Relaxed structures: Te

Hydrostatic pressure was applied to Te. The atoms and the lattice relaxed at each pressure.

Te (P3121), at 2 GPa, relaxed in PBE+D3(BJ) (VASP):
{"group": "P3_121", "cell": {"a": 4.205, "c": 5.973}, "sites": [["Te", "3a", 0, 0.2936, "2/3"]]}

Te (P3121), at 4 GPa, relaxed in PBE+D3(BJ) (VASP):
{"group": "P3_121", "cell": {"a": 4.126, "c": 5.97}, "sites": [["Te", "3a", 0, 0.299, "2/3"]]}

Te (P3121), at 8 GPa, relaxed in PBE+D3(BJ) (VASP):
{"group": "P3_121", "cell": {"a": 3.909, "c": 6.142}, "sites": [["Te", "3a", 0, 0.3192, "2/3"]]}
